Relaxed structures: VTaC2

The amount of W in VTaC2 was varied, by putting it in place of one V atom in cells of 28 and 16 atoms. In each cell the atoms and the lattice relaxed.

W substituting for V in VTaC2 (R-3m), 14.3% W, relaxed in PBEsol (Quantum ESPRESSO):
{"group": "R-3", "cell": {"a": 8.096, "c": 14.801}, "sites": [["C", "6c", 0, 0, 0.254], ["C", "18f", 0.0464, 0.8086, 0.4123], ["C", "18f", 0.0485, 0.8073, 0.9201], ["Ta", "3b", 0, 0, 0.5], ["Ta", "18f", 0.0482, 0.808, 0.1681], ["V", "18f", 0.0445, 0.8116, 0.6661], ["W", "3a", 0, 0, 0]]}

W substituting for V in VTaC2 (R-3m), 25% W, relaxed in PBEsol (Quantum ESPRESSO):
{"group": "R-3m", "cell": {"a": 6.134, "c": 14.846}, "sites": [["C", "6c", 0, 0, 0.2542], ["C", "18h", 0.0041, 0.502, 0.2533], ["Ta", "3b", 0, 0, 0.5], ["Ta", "9d", 0, 0.5, 0.5], ["V", "9e", 0, 0.5, 0], ["W", "3a", 0, 0, 0]]}
